Relaxed structures: ZrTaNbVC4

In ZrTaNbVC4, a fraction x of the Zr atoms was replaced by Hf. Every composition used one cell of 16 atoms with 2 of these sites, and the atoms and the lattice relaxed.

ZrTaNbVC4 (R3m), relaxed in PBEsol:
{"group": "R3m", "cell": {"a": 3.135, "c": 30.508}, "sites": [["C", "3a", 0, 0, 0.1225], ["C", "3a", 0, 0, 0.3816], ["C", "3a", 0, 0, 0.6234], ["C", "3a", 0, 0, 0.8724], ["Nb", "3a", 0, 0, 0.2482], ["Ta", "3a", 0, 0, 0.4966], ["V", "3a", 0, 0, 0.7521], ["Zr", "3a", 0, 0, 0.0033]]}

HfTaNbVC4 (R3m), relaxed in PBEsol:
{"group": "R3m", "cell": {"a": 3.125, "c": 30.413}, "sites": [["C", "3a", 0, 0, 0.1274], ["C", "3a", 0, 0, 0.3756], ["C", "3a", 0, 0, 0.6194], ["C", "3a", 0, 0, 0.8778], ["Hf", "3a", 0, 0, 0.9968], ["Nb", "3a", 0, 0, 0.7514], ["Ta", "3a", 0, 0, 0.5033], ["V", "3a", 0, 0, 0.2482]]}
